Relaxed structures: Hf2TaNbN4

The Hf and Ta atoms of Hf2TaNbN4 were arranged in different patterns on the sites that they share. All patterns used one cell of 16 atoms with 6 of these sites, and the atoms and the lattice relaxed.

Hf2TaNbN4 (P3m1), P3m1 order with 20% unlike pairs, relaxed in r2SCAN (VASP):
{"group": "P3m1", "cell": {"a": 3.046, "c": 11.005}, "sites": [["Hf", "1a", 0, 0, 0.3717], ["Hf", "1c", "2/3", "1/3", 0.1285], ["N", "1b", "1/3", "2/3", 0.2494], ["N", "1b", "1/3", "2/3", 0.5016], ["N", "1b", "1/3", "2/3", 0.7513], ["N", "1b", "1/3", "2/3", 0.9978], ["Nb", "1c", "2/3", "1/3", 0.6237], ["Ta", "1a", 0, 0, 0.8761]]}

Hf2TaNbN4 (P3m1), P3m1 order with 20% unlike pairs, relaxed in PBEsol (VASP):
{"group": "P3m1", "cell": {"a": 3.03, "c": 10.923}, "sites": [["Hf", "1a", 0, 0, 0.1274], ["Hf", "1b", "1/3", "2/3", 0.3729], ["N", "1c", "2/3", "1/3", 0.2496], ["N", "1c", "2/3", "1/3", 0.5031], ["N", "1c", "2/3", "1/3", 0.751], ["N", "1c", "2/3", "1/3", 0.9963], ["Nb", "1a", 0, 0, 0.6242], ["Ta", "1b", "1/3", "2/3", 0.8754]]}

Hf2TaNbN4 (P-6m2), P-6m2 order with 40% unlike pairs, relaxed in r2SCAN (VASP):
{"group": "P-6m2", "cell": {"a": 3.032, "c": 11.096}, "sites": [["Hf", "2g", 0, 0, 0.2498], ["N", "2h", "1/3", "2/3", 0.1221], ["N", "2h", "1/3", "2/3", 0.3789], ["Nb", "1e", "2/3", "1/3", 0], ["Ta", "1f", "2/3", "1/3", 0.5]]}

Hf2TaNbN4 (P-6m2), P-6m2 order with 40% unlike pairs, relaxed in PBEsol (VASP):
{"group": "P-6m2", "cell": {"a": 3.019, "c": 10.999}, "sites": [["Hf", "2g", 0, 0, 0.2496], ["N", "2h", "1/3", "2/3", 0.1216], ["N", "2h", "1/3", "2/3", 0.379], ["Nb", "1e", "2/3", "1/3", 0], ["Ta", "1f", "2/3", "1/3", 0.5]]}

Hf2TaNbN4 (P-6m2), P-6m2 order with 20% unlike pairs, relaxed in PBEsol (VASP):
{"group": "P-6m2", "cell": {"a": 3.028, "c": 21.883}, "sites": [["Hf", "1e", "2/3", "1/3", 0], ["Hf", "1f", "2/3", "1/3", 0.5], ["Hf", "2g", 0, 0, 0.1241], ["N", "2h", "1/3", "2/3", 0.0621], ["N", "2h", "1/3", "2/3", 0.1891], ["N", "2h", "1/3", "2/3", 0.3127], ["N", "2h", "1/3", "2/3", 0.4352], ["Nb", "2i", "2/3", "1/3", 0.2494], ["Ta", "2g", 0, 0, 0.375]]}

Hf2TaNbN4 (P3m1), P3m1 order with 10% unlike pairs, relaxed in PBEsol (VASP):
{"group": "P3m1", "cell": {"a": 3.027, "c": 21.903}, "sites": [["Hf", "1a", 0, 0, 0.4378], ["Hf", "1b", "1/3", "2/3", 0.3138], ["Hf", "1b", "1/3", "2/3", 0.5619], ["Hf", "1b", "1/3", "2/3", 0.8126], ["N", "1c", "2/3", "1/3", 0.0008], ["N", "1c", "2/3", "1/3", 0.1251], ["N", "1c", "2/3", "1/3", 0.2488], ["N", "1c", "2/3", "1/3", 0.3758], ["N", "1c", "2/3", "1/3", 0.4999], ["N", "1c", "2/3", "1/3", 0.6267], ["N", "1c", "2/3", "1/3", 0.7486], ["N", "1c", "2/3", "1/3", 0.8776], ["Nb", "1a", 0, 0, 0.1886], ["Nb", "1a", 0, 0, 0.6876], ["Ta", "1a", 0, 0, 0.9378], ["Ta", "1b", "1/3", "2/3", 0.0635]]}
